Relaxed structures from a DFT study of F on N's site in Si2ON2 (Cmc21)

They can include metastable forms and reference structures, such as a clean host or a free molecule. Learned potentials proposed many of the starting structures, and made any amorphous part.

A periodic cell (FN31O16Si32, charge +2), relaxed in r2SCAN:
80
Lattice="8.8846 -5.5009 0 -8.8846 -5.5009 0 0 -5.5009 -9.712" pbc="T T T"
Si 2.846 -12.829 -9.703
Si -7.338 -10.124 -9.679
Si 1.474 -10.08 -9.682
O -4.387 -12.676 -9.452
O -0.087 -9.786 -9.463
O -0.017 -15.387 -9.414
O 4.419 -12.585 -9.433
N -2.466 -14.471 -8.99
N -1.929 -11.711 -8.973
N 6.926 -11.73 -8.998
N -6.882 -11.625 -8.963
N -2.587 -8.972 -8.97
N 2.428 -14.345 -8.914
N 1.965 -11.555 -8.921
N 2.216 -8.676 -8.785
Si 1.435 -7.133 -7.731
Si -1.583 -11.861 -7.297
Si 1.546 -11.775 -7.259
Si -2.882 -9.121 -7.288
Si 6.059 -9.121 -7.33
Si -5.92 -8.887 -7.323
Si -1.612 -6.393 -7.334
O 4.473 -9.499 -7.159
Si 2.929 -9.123 -7.196
O -0.021 -6.83 -7.177
O -0.002 -12.163 -7.041
O -4.476 -9.458 -6.997
N -2.501 -13.118 -6.553
N 6.964 -10.378 -6.574
N 2.509 -13.002 -6.495
N -1.969 -10.359 -6.539
N 1.931 -10.295 -6.478
N -2.533 -7.606 -6.545
N 2.512 -7.592 -6.502
F -6.867 -10.119 -6.414
Si -1.602 -10.205 -4.862
Si 6.01 -7.454 -4.878
Si -2.861 -7.44 -4.861
Si -1.588 -4.7 -4.899
Si 1.533 -10.124 -4.81
Si 2.854 -7.383 -4.835
Si -5.993 -7.333 -4.811
O 0.004 -4.294 -4.763
Si 1.556 -4.589 -4.707
O -0.041 -9.833 -4.61
O 4.435 -7.106 -4.639
O -4.421 -7.048 -4.593
N -1.938 -11.726 -4.12
N 1.943 -11.625 -4.063
N -2.541 -8.965 -4.122
N 6.369 -8.975 -4.133
N -6.372 -8.865 -4.074
N 2.435 -8.864 -4.066
N -1.888 -6.213 -4.134
N 1.969 -6.099 -4.083
Si -2.901 -3.601 -2.457
Si -2.852 -9.103 -2.441
Si 2.843 -9.034 -2.405
Si 7.308 -6.366 -2.443
Si -7.332 -6.28 -2.399
Si -1.569 -6.334 -2.447
Si 1.579 -6.265 -2.389
Si 2.909 -3.53 -2.397
O 0.002 -12.182 -2.162
O 4.406 -9.394 -2.198
O 0.015 -6.585 -2.177
O -4.429 -9.402 -2.143
N -1.929 -10.349 -1.7
N -2.463 -7.594 -1.698
N 6.36 -7.597 -1.695
N -6.345 -7.513 -1.679
N -1.989 -4.841 -1.692
N 1.918 -10.268 -1.635
N 2.493 -7.509 -1.65
N 1.94 -4.732 -1.625
Si -5.936 -7.312 -0.054
Si -2.806 -7.466 -0.026
Si -1.645 -4.691 -0.019
Si 7.312 -4.72 -0.029
Si -2.908 -1.951 -0.028

A periodic cell (FN31O16Si32), relaxed in r2SCAN:
80
Lattice="8.8846 -5.5009 0 -8.8846 -5.5009 0 0 -5.5009 -9.712" pbc="T T T"
Si -2.877 -12.964 -9.702
Si -1.617 -10.2 -9.692
Si 7.334 -10.203 -9.706
Si -7.276 -10.14 -9.678
Si -2.863 -7.437 -9.71
Si 2.846 -7.372 -9.675
O 0.021 -15.337 -9.498
O -4.445 -12.62 -9.462
O 4.473 -12.482 -9.497
O -0.052 -9.82 -9.452
N 2.597 -14.342 -9.083
N 6.988 -11.731 -8.954
N 1.937 -11.619 -8.989
N -2.489 -14.473 -8.95
N -1.95 -11.721 -8.944
N -2.598 -8.978 -8.944
N 2.444 -8.881 -8.945
N -6.87 -11.583 -8.799
Si -6.02 -8.789 -7.423
Si -1.58 -11.865 -7.274
Si 1.568 -11.724 -7.309
Si -2.967 -9.133 -7.265
Si 2.87 -9.059 -7.286
Si 6.015 -9.132 -7.282
Si -1.577 -6.391 -7.273
O 4.435 -9.445 -7.074
F -7.566 -9.311 -7.059
Si 1.596 -6.307 -7.068
O 0.013 -12.12 -7.033
O -4.594 -9.445 -7.001
O -0.002 -6.699 -7.007
N 2.666 -12.836 -6.582
N -2.468 -13.131 -6.516
N -2.03 -10.37 -6.514
N 6.91 -10.387 -6.524
N 1.884 -10.238 -6.532
N -2.557 -7.62 -6.524
N 2.578 -7.582 -6.473
Si 1.6 -4.875 -4.982
Si -6.014 -7.417 -4.871
Si -1.552 -4.744 -4.865
Si -1.597 -10.206 -4.848
Si 1.549 -10.173 -4.85
Si -2.889 -7.463 -4.834
Si 2.927 -7.485 -4.8
Si 6.067 -7.485 -4.839
O 0.036 -4.484 -4.702
O -0.027 -9.853 -4.617
O 4.5 -7.189 -4.547
O -4.449 -7.133 -4.528
N -6.42 -8.985 -4.22
N -1.921 -11.723 -4.093
N 1.921 -11.696 -4.107
N -2.521 -8.977 -4.091
N 2.502 -8.982 -4.069
N 6.457 -8.986 -4.083
N -1.944 -6.236 -4.089
N 2.016 -6.249 -4.047
Si 2.821 -3.579 -2.493
Si -2.908 -9.119 -2.421
Si 2.886 -9.087 -2.402
Si -1.581 -6.378 -2.413
Si 7.312 -6.351 -2.415
Si -7.312 -6.316 -2.422
Si 1.561 -6.324 -2.42
Si -2.845 -3.617 -2.421
O 0.003 -12.126 -2.156
O -4.492 -9.419 -2.225
O 4.461 -9.406 -2.185
O -0.003 -6.69 -2.18
N -1.986 -10.357 -1.655
N -6.408 -7.566 -1.667
N -2.507 -7.617 -1.661
N 6.422 -7.616 -1.66
N 2.526 -7.541 -1.704
N -1.961 -4.872 -1.654
N 1.886 -4.788 -1.693
N 1.975 -10.331 -1.639
Si 2.907 -7.313 -0.069
Si 1.526 -4.608 -0.019

A periodic cell (FN31O16Si32, charge -2), relaxed in r2SCAN:
80
Lattice="8.8846 -5.5009 0 -8.8846 -5.5009 0 0 -5.5009 -9.712" pbc="T T T"
Si 1.602 -10.136 -9.68
Si 2.874 -12.911 -9.63
Si 2.828 -7.358 -9.621
O -4.438 -12.59 -9.495
O 4.475 -12.616 -9.461
Si -7.429 -10.119 -9.443
O 0.009 -9.861 -9.447
N -2.509 -14.46 -8.976
N -1.921 -11.718 -8.962
N 6.963 -11.701 -9
N -2.496 -8.967 -8.966
N 2.002 -11.615 -8.899
N 2.497 -8.9 -8.9
N 2.446 -14.343 -8.8
N -6.943 -11.658 -8.765
F -8.383 -10.022 -7.765
Si -1.536 -11.858 -7.29
Si -2.915 -9.118 -7.292
Si 6.034 -9.139 -7.302
Si -1.592 -6.414 -7.318
Si 1.623 -11.756 -7.23
Si 2.879 -9.056 -7.232
Si -6.066 -8.997 -7.068
O -0.109 -7.005 -7.082
O 0.043 -12.132 -7.03
O -4.468 -9.464 -7.036
O 4.458 -9.433 -7.043
Si 1.421 -6.337 -7.035
N 6.912 -10.409 -6.554
N -2.608 -7.591 -6.551
N -2.431 -13.132 -6.548
N 2.633 -12.872 -6.456
N -1.95 -10.349 -6.542
N 1.918 -10.25 -6.458
N 2.54 -7.596 -6.447
Si 1.718 -4.76 -5.262
Si -1.589 -10.187 -4.866
Si 6.1 -7.504 -4.871
Si -2.892 -7.418 -4.864
Si -1.45 -4.731 -4.925
O 0.12 -4.388 -4.859
Si 1.561 -10.124 -4.78
Si -6.015 -7.359 -4.755
Si 2.924 -7.442 -4.794
O -0.032 -9.826 -4.584
O 4.533 -7.263 -4.588
O -4.421 -7.032 -4.483
N -1.917 -11.718 -4.132
N -2.551 -8.959 -4.131
N 6.533 -8.993 -4.111
N -6.433 -8.882 -4.104
N -1.866 -6.227 -4.133
N 2.168 -6.098 -4.075
N 1.958 -11.605 -3.992
N 2.457 -8.903 -3.984
Si -2.944 -9.077 -2.459
Si -1.5 -6.371 -2.456
Si -2.81 -3.627 -2.457
Si 1.675 -6.278 -2.449
Si 7.288 -6.329 -2.446
Si 2.777 -3.512 -2.441
Si 2.885 -9.079 -2.313
O 0.085 -6.648 -2.266
Si -7.301 -6.227 -2.305
O -0.019 -12.007 -2.154
O 4.493 -9.392 -2.235
O -4.516 -9.272 -2.18
N -2.16 -10.391 -1.709
N -2.443 -7.6 -1.687
N 6.442 -7.626 -1.691
N -1.908 -4.872 -1.678
N -6.484 -7.546 -1.579
N 2.535 -7.536 -1.602
N 1.949 -4.785 -1.634
N 2.069 -10.315 -1.469
O -0.074 -9.774 -0.264
Si 7.268 -4.686 -0.086
Si -2.871 -7.442 -0.017
Si -1.553 -4.702 -0.001
Si -2.85 -1.953 -0.025

A periodic cell (FN31O16Si32, charge -4), relaxed in r2SCAN:
80
Lattice="8.8846 -5.5009 0 -8.8846 -5.5009 0 0 -5.5009 -9.712" pbc="T T T"
O -0.053 -15.384 -9.66
Si 1.628 -10.226 -9.681
Si 2.802 -13.057 -9.637
Si -7.355 -10.287 -9.623
Si 2.788 -7.451 -9.638
O 4.38 -12.683 -9.501
O -4.487 -12.564 -9.527
O 0.027 -9.9 -9.507
N 6.759 -11.623 -9.058
N -2.487 -14.397 -8.998
N -1.973 -11.671 -8.965
N 2.605 -9.026 -8.952
N -2.52 -8.93 -8.979
N 1.916 -11.753 -8.913
N -6.384 -9.066 -8.91
N 1.721 -6.327 -8.908
Si 0.741 -7.139 -7.407
Si -1.456 -6.353 -7.432
F 0.732 -14.623 -7.266
Si -1.613 -11.81 -7.284
Si -3.017 -9.058 -7.292
Si 6.053 -9.147 -7.309
Si 1.583 -11.821 -7.22
O 4.529 -9.649 -7.16
Si 2.963 -9.074 -7.233
Si -6.361 -9.186 -7.081
O -0.032 -12.002 -7
O -4.572 -9.369 -7.04
N 7.028 -10.333 -6.565
N -2.531 -7.543 -6.587
N -2.502 -13.1 -6.546
N 2.51 -13.021 -6.473
N -2.049 -10.313 -6.544
N 2.015 -10.33 -6.485
N 2.979 -7.614 -6.473
O 0.797 -6.076 -6.114
Si 1.622 -4.905 -5.196
Si -1.575 -10.156 -4.902
Si 6.096 -7.483 -4.852
Si -2.862 -7.38 -4.921
Si -1.384 -4.703 -4.922
Si 1.604 -10.174 -4.837
Si -6.005 -7.457 -4.811
Si 3.029 -7.475 -4.843
O 0.004 -9.854 -4.652
O -4.418 -7.04 -4.58
O 0.143 -4.324 -4.543
O 4.588 -7.243 -4.35
N -1.889 -11.686 -4.149
N 1.953 -11.685 -4.054
N 6.535 -8.979 -4.124
N -6.352 -8.949 -4.091
N -2.497 -8.909 -4.142
N -1.884 -6.188 -4.14
N 2.22 -6.174 -4.054
N 2.494 -8.955 -4.036
Si -2.885 -9.042 -2.477
Si -1.507 -6.323 -2.472
Si 1.684 -6.339 -2.464
Si 7.306 -6.32 -2.463
Si -2.828 -3.602 -2.482
Si 2.845 -3.592 -2.454
Si 2.873 -9.131 -2.38
Si -7.298 -6.358 -2.388
O 0.071 -6.642 -2.274
O -0.014 -12.126 -2.178
O 4.482 -9.438 -2.228
O -4.437 -9.339 -2.162
N -1.992 -10.309 -1.753
N 6.383 -7.581 -1.719
N -2.461 -7.546 -1.699
N -1.91 -4.828 -1.684
N 2.003 -10.389 -1.603
N -6.445 -7.626 -1.623
N 2.469 -7.639 -1.617
N 2.009 -4.866 -1.635
Si 7.256 -4.665 -0.073
Si -2.908 -7.401 -0.025
Si -1.562 -4.661 0.001
Si -2.933 -1.93 -0.048

A periodic cell (FN31O16Si32, charge -3, atomic moments summing to 0.4 μB), relaxed in r2SCAN:
80
Lattice="8.8846 -5.5009 0 -8.8846 -5.5009 0 0 -5.5009 -9.712" pbc="T T T"
Si -2.888 -12.937 -9.709
Si -1.554 -10.193 -9.703
Si 1.612 -10.163 -9.67
Si 2.881 -12.944 -9.636
Si 2.802 -7.374 -9.639
O -4.457 -12.602 -9.483
O 4.481 -12.602 -9.478
Si -7.408 -10.133 -9.523
O 0.015 -9.888 -9.447
N -2.495 -14.448 -8.957
N 6.968 -11.67 -8.982
N -2.466 -8.94 -8.954
N 2.486 -14.395 -8.857
N -1.943 -11.703 -8.949
N 2.004 -11.649 -8.906
N 2.505 -8.919 -8.906
N 1.862 -6.194 -8.88
F -8.371 -10.013 -7.796
Si -1.53 -11.848 -7.281
Si -2.872 -9.087 -7.277
Si 6.046 -9.13 -7.28
Si -1.531 -6.387 -7.301
Si 1.646 -11.808 -7.232
Si 2.877 -9.039 -7.231
Si -6.08 -9.201 -7.081
O -0.051 -6.965 -7.124
Si 1.477 -6.189 -7.063
O 0.046 -12.14 -7.047
O -4.406 -9.406 -7.005
O 4.467 -9.426 -7.036
N -2.439 -13.112 -6.532
N 2.613 -12.966 -6.492
N 6.955 -10.379 -6.52
N -1.91 -10.332 -6.534
N 1.942 -10.278 -6.475
N -2.542 -7.568 -6.533
N 2.538 -7.569 -6.47
Si 1.598 -4.734 -5.204
Si -1.564 -10.183 -4.857
Si 6.062 -7.475 -4.861
Si -2.893 -7.425 -4.861
Si -1.498 -4.717 -4.856
Si 1.591 -10.144 -4.799
Si -6.026 -7.417 -4.802
Si 2.899 -7.41 -4.818
O -0.004 -9.836 -4.573
O 4.507 -7.173 -4.59
O 0.033 -4.371 -4.553
O -4.433 -7.07 -4.52
N -1.913 -11.713 -4.125
N -2.527 -8.957 -4.117
N 6.428 -8.98 -4.103
N -6.432 -8.897 -4.074
N -1.922 -6.222 -4.098
N 2.12 -6.111 -4.057
N 1.967 -11.636 -4.03
N 2.493 -8.91 -4.021
Si -2.935 -9.079 -2.448
Si -1.521 -6.362 -2.434
Si 1.654 -6.282 -2.439
Si 7.3 -6.329 -2.441
Si -2.836 -3.608 -2.434
Si 2.791 -3.529 -2.434
Si 2.873 -9.07 -2.34
Si -7.289 -6.256 -2.346
O -0.008 -12.036 -2.175
O 4.477 -9.376 -2.179
O -4.501 -9.304 -2.166
O 0.059 -6.643 -2.227
N -2.138 -10.387 -1.702
N -2.457 -7.598 -1.666
N 6.448 -7.613 -1.676
N -1.929 -4.858 -1.664
N -6.46 -7.557 -1.602
N 2.52 -7.543 -1.613
N 1.954 -4.796 -1.622
N 2.045 -10.319 -1.545
O -0.067 -9.734 -0.285
Si 7.285 -4.667 -0.077
Si -2.838 -1.929 -0.006

A periodic cell (FN31O16Si32, charge -1, atomic moments summing to 0.5 μB), relaxed in r2SCAN:
80
Lattice="8.8846 -5.5009 0 -8.8846 -5.5009 0 0 -5.5009 -9.712" pbc="T T T"
Si -1.56 -10.207 -9.706
Si 1.59 -10.138 -9.684
Si 2.847 -7.367 -9.654
Si 2.875 -12.913 -9.645
Si -7.34 -10.132 -9.616
O -4.434 -12.587 -9.486
O 4.469 -12.626 -9.45
O 0.003 -9.859 -9.444
N -2.513 -14.468 -8.964
N -1.92 -11.722 -8.956
N 6.969 -11.712 -8.98
N -2.508 -8.976 -8.957
N 1.994 -11.627 -8.915
N 2.484 -8.888 -8.922
N 2.44 -14.377 -8.834
N -6.948 -11.642 -8.848
F 0.567 -4.684 -7.499
Si -1.541 -11.858 -7.284
Si -2.914 -9.129 -7.284
Si 6.016 -9.125 -7.289
Si -1.613 -6.413 -7.293
Si 1.61 -11.756 -7.247
Si 2.853 -9.004 -7.249
Si 1.374 -6.255 -7.16
Si -6.054 -9.032 -7.121
O 0.04 -12.128 -7.027
O -4.477 -9.483 -7.026
O 4.43 -9.368 -7.029
O -0.111 -6.968 -7.007
N -2.427 -13.128 -6.537
N 2.582 -12.936 -6.479
N -1.957 -10.353 -6.531
N 6.885 -10.404 -6.537
N 1.922 -10.242 -6.488
N -2.612 -7.604 -6.54
N 2.495 -7.506 -6.494
Si 1.738 -4.693 -5.078
Si -1.59 -10.188 -4.858
Si 6.092 -7.489 -4.866
Si -2.888 -7.427 -4.852
Si -1.474 -4.729 -4.908
Si 1.556 -10.117 -4.813
Si -6.008 -7.354 -4.788
Si 2.914 -7.413 -4.84
O 0.114 -4.423 -4.822
O -0.029 -9.827 -4.589
O 4.517 -7.232 -4.616
O -4.428 -7.04 -4.51
N -1.922 -11.712 -4.115
N -2.544 -8.96 -4.115
N 6.528 -8.978 -4.103
N -6.411 -8.875 -4.094
N -1.882 -6.225 -4.12
N 2.14 -6.102 -4.068
N 1.954 -11.611 -4.042
N 2.463 -8.884 -4.041
Si -2.914 -9.087 -2.441
Si 2.903 -9.054 -2.381
Si -1.514 -6.369 -2.444
Si -7.297 -6.255 -2.365
Si 1.653 -6.286 -2.432
Si 7.302 -6.334 -2.435
Si -2.805 -3.618 -2.449
Si 2.816 -3.527 -2.422
O 4.493 -9.39 -2.252
O 0.071 -6.655 -2.25
O 0 -12.046 -2.159
O -4.489 -9.325 -2.174
N -2.081 -10.375 -1.688
N -2.45 -7.6 -1.676
N 6.438 -7.618 -1.677
N -1.914 -4.868 -1.671
N 2.05 -10.301 -1.576
N -6.437 -7.536 -1.619
N 2.536 -7.542 -1.619
N 1.944 -4.784 -1.641
O -0.039 -9.783 -0.087
Si -2.866 -7.447 -0.006
Si 7.289 -4.692 -0.047
Si -2.851 -1.958 -0.01

A periodic cell (FN31O16Si32, charge +1, atomic moments summing to 0.5 μB), relaxed in r2SCAN:
80
Lattice="8.8846 -5.5009 0 -8.8846 -5.5009 0 0 -5.5009 -9.712" pbc="T T T"
Si -7.345 -10.234 -9.681
Si 7.304 -10.147 -9.701
Si -2.872 -7.41 -9.692
O -4.437 -12.548 -9.475
O 0.02 -9.848 -9.496
O -0.009 -15.331 -9.432
O 4.424 -12.648 -9.42
N -2.516 -14.405 -8.959
N -1.934 -11.661 -8.956
N 1.934 -11.705 -8.97
N 2.533 -8.957 -8.982
N 1.862 -6.275 -8.988
N 2.492 -14.474 -8.938
N 6.924 -11.657 -8.936
N -2.473 -8.917 -8.944
Si 1.109 -7.139 -7.661
Si -1.572 -11.822 -7.283
Si 1.546 -11.842 -7.3
Si -2.802 -9.063 -7.273
Si 2.868 -9.13 -7.291
Si 5.979 -9.025 -7.29
Si -5.876 -8.947 -7.342
Si -1.63 -6.236 -7.253
O -0.008 -12.203 -7.039
O -4.398 -9.421 -7.003
O 4.425 -9.384 -7.027
O -0.025 -6.256 -6.9
N 2.378 -7.636 -6.564
N 2.51 -13.065 -6.526
N -2.528 -13.03 -6.529
N 1.931 -10.357 -6.536
N -1.907 -10.307 -6.522
N 6.826 -10.269 -6.5
N -2.464 -7.551 -6.519
F -6.794 -10.165 -6.418
Si 1.563 -10.191 -4.859
Si 2.801 -7.444 -4.915
Si 5.967 -7.39 -4.859
Si -1.615 -4.62 -4.864
Si -1.576 -10.169 -4.841
Si -5.99 -7.402 -4.843
Si -2.838 -7.398 -4.844
O -0.006 -4.254 -4.758
O 4.374 -7.094 -4.69
Si 1.535 -4.642 -4.74
O -0.002 -9.876 -4.592
O -4.42 -7.089 -4.621
N -2.001 -11.658 -4.083
N 1.95 -11.693 -4.097
N -6.357 -8.936 -4.107
N -2.473 -8.905 -4.095
N 2.47 -8.938 -4.106
N 6.377 -8.885 -4.083
N 1.903 -6.178 -4.138
N -1.925 -6.138 -4.101
Si -2.842 -9.062 -2.423
Si 2.856 -9.103 -2.434
Si -7.321 -6.342 -2.423
Si -1.573 -6.299 -2.425
Si 1.571 -6.346 -2.436
Si 7.3 -6.319 -2.419
Si -2.885 -3.555 -2.415
Si 2.909 -3.589 -2.424
O -0.011 -12.177 -2.205
O -4.412 -9.413 -2.185
O 4.431 -9.408 -2.186
O 0 -6.636 -2.186
N -1.922 -10.301 -1.664
N -6.368 -7.585 -1.699
N 2.491 -7.586 -1.683
N -2.496 -7.544 -1.677
N 6.363 -7.546 -1.652
N -1.943 -4.791 -1.672
N 1.968 -4.835 -1.699
N 1.94 -10.34 -1.649
Si -2.863 -7.39 -0.006
Si 2.856 -7.442 -0.017
Si -1.559 -4.656 -0.003
Si 1.582 -4.69 -0.025
Si 2.901 -1.927 -0.034

A periodic cell (FN31O16Si32), relaxed in r2SCAN:
80
Lattice="8.8846 -5.5009 0 -8.8846 -5.5009 0 0 -5.5009 -9.712" pbc="T T T"
Si -2.83 -12.949 -9.694
Si 7.369 -10.174 -9.708
Si -2.805 -7.404 -9.688
O 0.058 -15.319 -9.528
O -4.407 -12.637 -9.474
O 4.495 -12.569 -9.521
O 0.018 -9.866 -9.518
N 2.576 -14.453 -9.094
N -6.909 -11.683 -9.13
N 1.979 -11.693 -9.028
N -2.448 -8.924 -8.952
N 2.526 -8.933 -9.029
N -2.43 -14.445 -8.925
N -1.924 -11.69 -8.949
N 7.018 -11.673 -8.917
Si 1.624 -11.868 -7.354
Si -5.959 -9.238 -7.417
Si 2.904 -9.043 -7.353
Si 1.789 -6.132 -7.42
Si -1.532 -11.845 -7.281
Si -2.787 -9.079 -7.283
Si 6.055 -9.082 -7.255
Si -1.439 -6.281 -7.245
O 0.047 -12.169 -7.075
O -4.369 -9.414 -7.055
O 4.47 -9.39 -7.075
O 0.186 -6.368 -7.063
N 2.544 -13.16 -6.648
N 1.989 -10.321 -6.613
N 2.572 -7.482 -6.631
N -2.479 -13.064 -6.51
N -1.889 -10.335 -6.528
N -2.333 -7.582 -6.516
N 6.961 -10.311 -6.442
F 0.803 -4.027 -6.096
Si -6.002 -7.477 -4.973
Si -1.514 -10.197 -4.859
Si 1.633 -10.169 -4.939
Si -2.832 -7.474 -4.869
Si 5.968 -7.382 -4.852
Si 2.85 -7.332 -4.94
O -4.425 -7.244 -4.713
Si -1.704 -4.669 -4.738
O 0.062 -9.88 -4.641
O 4.407 -6.953 -4.637
Si 1.251 -4.528 -4.623
N 2.021 -11.688 -4.207
N 2.528 -8.876 -4.204
N 1.827 -6.12 -4.212
N -1.924 -11.695 -4.098
N -2.42 -8.956 -4.095
N -6.447 -8.928 -4.129
N 6.226 -8.909 -4.087
N -2.051 -6.201 -4.056
O -0.239 -4.375 -4.03
Si 2.87 -9.036 -2.522
Si -7.259 -6.331 -2.534
Si 1.54 -6.311 -2.487
Si 2.912 -3.581 -2.478
Si -2.824 -9.111 -2.433
Si 7.361 -6.35 -2.434
Si -1.601 -6.341 -2.409
Si -2.901 -3.561 -2.391
O 0.059 -12.18 -2.264
O -4.41 -9.445 -2.261
O -0.017 -6.655 -2.192
O 4.412 -9.362 -2.143
N 1.932 -10.292 -1.819
N -6.307 -7.553 -1.764
N 2.513 -7.528 -1.763
N -1.912 -10.35 -1.662
N -2.473 -7.614 -1.651
N -2.003 -4.839 -1.657
N 1.952 -4.806 -1.736
N 6.452 -7.577 -1.649
Si 2.926 -7.409 -0.081
Si -7.272 -4.662 -0.141
Si 1.592 -4.677 -0.053
Si 2.914 -1.934 -0.088
Si -1.563 -4.683 -0.006

A periodic cell (FN31O16Si32, charge -1, atomic moments summing to 0.5 μB), relaxed in r2SCAN:
80
Lattice="8.8846 -5.5009 0 -8.8846 -5.5009 0 0 -5.5009 -9.712" pbc="T T T"
Si 2.879 -12.906 -9.681
Si -1.596 -10.191 -9.703
Si 1.557 -10.152 -9.691
Si -7.288 -10.141 -9.654
O -0.007 -15.38 -9.626
Si 2.846 -7.381 -9.641
O -4.436 -12.615 -9.47
O 4.454 -12.537 -9.492
O -0.027 -9.838 -9.449
N -2.487 -14.467 -8.975
N 2.547 -14.408 -8.95
N -1.942 -11.712 -8.96
N 6.947 -11.725 -8.985
N -2.582 -8.977 -8.965
N 1.944 -11.654 -8.932
N 2.476 -8.909 -8.921
N -6.923 -11.627 -8.818
Si -1.59 -11.83 -7.285
Si 1.573 -11.769 -7.254
F -8.022 -9.272 -7.282
Si -3.044 -9.125 -7.289
Si 2.898 -9.08 -7.264
Si 6.051 -9.132 -7.301
Si -1.609 -6.416 -7.309
Si -6.273 -9.047 -7.167
O 4.472 -9.439 -7.06
O -0.061 -6.852 -7.074
Si 1.513 -6.371 -7.119
O -0.01 -12.034 -7.006
O -4.615 -9.442 -7.026
N 6.955 -10.391 -6.557
N -2.44 -13.13 -6.543
N 2.528 -12.949 -6.487
N -2.065 -10.346 -6.533
N 1.943 -10.271 -6.494
N -2.606 -7.607 -6.549
N 2.57 -7.589 -6.484
Si 1.759 -4.709 -5.069
Si -1.618 -10.183 -4.878
Si 6.108 -7.498 -4.867
Si -2.901 -7.428 -4.859
Si -1.452 -4.74 -4.908
Si 1.544 -10.142 -4.83
Si 2.944 -7.454 -4.819
Si -6.022 -7.379 -4.812
O 0.135 -4.487 -4.772
O -0.045 -9.828 -4.653
O 4.536 -7.26 -4.584
O -4.444 -7.044 -4.536
N -1.921 -11.709 -4.119
N 1.934 -11.636 -4.056
N -2.551 -8.956 -4.112
N 6.546 -8.985 -4.109
N -6.412 -8.883 -4.072
N -1.9 -6.226 -4.127
N 2.148 -6.133 -4.089
N 2.457 -8.917 -4.048
Si -1.525 -6.363 -2.45
Si 1.644 -6.292 -2.452
Si -2.812 -3.62 -2.459
Si -2.904 -9.088 -2.435
Si 2.896 -9.069 -2.392
Si -7.308 -6.289 -2.384
Si 7.305 -6.339 -2.439
Si 2.827 -3.535 -2.41
O 4.485 -9.407 -2.263
O 0.061 -6.657 -2.269
O -0.004 -12.092 -2.16
O -4.477 -9.343 -2.151
N -2.02 -10.356 -1.69
N -2.456 -7.594 -1.678
N 6.418 -7.613 -1.688
N 2.53 -7.547 -1.654
N -1.924 -4.864 -1.674
N 2.015 -10.317 -1.612
N -6.433 -7.542 -1.605
N 1.937 -4.794 -1.646
Si -2.864 -7.45 -0.008
Si 7.308 -4.71 -0.032
Si -2.884 -1.951 -0.022

A periodic cell (FN31O16Si32, charge -2), relaxed in r2SCAN:
80
Lattice="8.8846 -5.5009 0 -8.8846 -5.5009 0 0 -5.5009 -9.712" pbc="T T T"
Si 2.859 -7.403 -9.659
Si -7.211 -10.178 -9.603
O 0.067 -15.341 -9.496
O -4.42 -12.611 -9.466
O 4.475 -12.56 -9.538
O 0.025 -9.849 -9.466
N -2.428 -14.432 -8.966
N -1.917 -11.681 -8.971
N 1.976 -11.681 -8.969
N 6.94 -11.67 -8.989
N -2.487 -8.916 -9.005
N -6.238 -8.925 -8.902
N 2.536 -8.945 -8.949
N -6.911 -11.674 -8.822
Si -3.057 -9.043 -7.356
Si -1.538 -11.8 -7.298
Si 1.671 -11.811 -7.282
Si 2.943 -9.077 -7.278
Si 6.119 -9.116 -7.289
Si -5.477 -8.927 -7.286
Si -1.582 -6.421 -7.312
O -0.095 -7.04 -7.213
O 4.533 -9.414 -7.067
Si 1.437 -6.383 -7.076
O 0.057 -11.998 -7.037
N 2.765 -12.929 -6.578
N -2.097 -10.316 -6.565
N -2.377 -13.105 -6.546
N 2.014 -10.298 -6.524
N -2.61 -7.564 -6.531
N 2.562 -7.611 -6.501
N -1.844 -4.878 -6.547
F -8.034 -9.061 -6.309
O -5.728 -10.1 -6.224
Si 1.592 -4.713 -5.272
Si -1.604 -10.155 -4.912
Si 1.581 -10.146 -4.873
Si 6.125 -7.474 -4.88
Si -1.464 -4.762 -4.854
Si -6.05 -7.437 -4.846
Si -2.93 -7.434 -4.846
Si 2.949 -7.43 -4.845
O -0.018 -9.82 -4.738
O 4.553 -7.255 -4.625
O -4.477 -7.145 -4.486
O 0.068 -4.729 -4.436
N -1.9 -11.677 -4.135
N 1.938 -11.645 -4.092
N 6.536 -8.961 -4.12
N -6.546 -8.889 -4.116
N -2.51 -8.945 -4.11
N 2.489 -8.931 -4.072
N -2.022 -6.212 -4.09
N 2.156 -6.129 -4.131
Si -1.536 -6.352 -2.455
Si 1.621 -6.288 -2.529
Si 7.34 -6.299 -2.459
Si -2.8 -3.591 -2.468
Si 2.798 -3.559 -2.497
Si -2.902 -9.077 -2.441
Si 2.898 -9.071 -2.413
Si -7.272 -6.295 -2.403
O 0.042 -6.69 -2.277
O 0.023 -12.066 -2.167
O -4.481 -9.366 -2.234
O 4.498 -9.373 -2.245
N -1.959 -10.312 -1.684
N -2.469 -7.583 -1.672
N 2.502 -7.559 -1.68
N 6.443 -7.57 -1.721
N -1.908 -4.839 -1.683
N 1.947 -4.816 -1.677
N 2.041 -10.324 -1.595
N -6.407 -7.562 -1.635
Si -2.84 -1.907 -0.058
Si -2.845 -7.429 -0.003
Si 2.891 -7.418 -0.02
Si -1.546 -4.665 -0.012
Si 1.605 -4.672 -0.011
Si 7.373 -4.669 -0.018
